Computed properties of CoFeAs (P4/nmm)

This crystal was derived from CoNiAs (P4/nmm) by replacing Ni by Cu, then replacing Cu by Fe.

Our DFT code relaxed the cell in r2SCAN, with our DFT code's soft PAW datasets, plane waves to 500 eV, Gaussian smearing of 0.1 eV. A copy was also relaxed with PBEsol (our DFT code) and the machine-learned potential PET-OMat-S.

Computing times, on virtual CPUs of a shared AMD EPYC server
Method | k-points | One run
r2SCAN (our DFT code) | 9×9×6 | 64 s on 1 CPU
r2SCAN (VASP) | 9×9×6 | not given
PBEsol (our DFT code) | 9×9×6 | 34 s on 1 CPU
r2SCAN+SOC (VASP) | 9×9×6 | not given
SCAN (GPAW) | 9×9×6 | not given
r2SCAN-L (VASP) | 9×9×6 | not given
PET-OMat-S | n/a | under 1 s on 1 CPU
PBEsol+DMFT (w2dynamics) | 14×14×8 | not given
One run is the wall time to compute the 6-atom cell from scratch, at fixed geometry with those k-points, plus any analysis of its bands, orbitals and charges, which differs between methods. DMFT's k-points and times are for primitive cells, which can have fewer atoms, and one run covers its bands and all the iterations of its loop.

r2SCAN tends to overstate a metal's moments. Bulk CoFeAs was computed with parallel spins. At its relaxed geometry under PBEsol, the lower of two antiparallel starts ends about 115 meV per magnetic atom higher, and no other order was tried. That test may not hold for r2SCAN, which finds much larger moments.

The crystal is tetragonal, P4/nmm (No. 129, origin choice 1), with a = 3.592 Å, c = 5.848 Å. Its sites are Co 2a (0, 0, 0); Fe 2c (1/2, 0, 0.345); As 2c (0, 1/2, 0.254).

Property | Method and value
Formation energy (eV/atom) | r2SCAN gives −0.017, PBEsol gives −0.169, PET-OMat-S gives −0.119
Spin moment per atom (μB) | r2SCAN gives 0.80, PBEsol gives 0.68
Volume per atom (Å³) | r2SCAN gives 12.58, PBEsol gives 12.00, PET-OMat-S gives 12.81
Bulk modulus (GPa) | PBEsol gives 186, PET-OMat-S gives 129

It has no band gap in r2SCAN, and the states at the Fermi level are mainly Fe d and Co d. The hybrid HSE06 in our DFT code has no result, as its electronic state failed the program's own checks. The hybrid HSE06 in the program VASP has no result, as it failed a test of convergence. Dynamical mean-field theory (PBEsol+DMFT in w2dynamics; U = 7.3 eV and J = 0.88 eV on Co d; U = 6.6 eV and J = 0.82 eV on Fe d; a static U of 2 eV on As p) describes the paramagnet at 600 K. Such results depend on U and J, and some true Mott insulators stay metals. The paramagnet is a metal whose quasiparticles are damped, so its mass enhancement is rough. It has a mass enhancement of 3.9 and unscreened d moments of up to 1.8 μB.

At 0 K, PBEsol finds no imaginary vibration at the zone centre.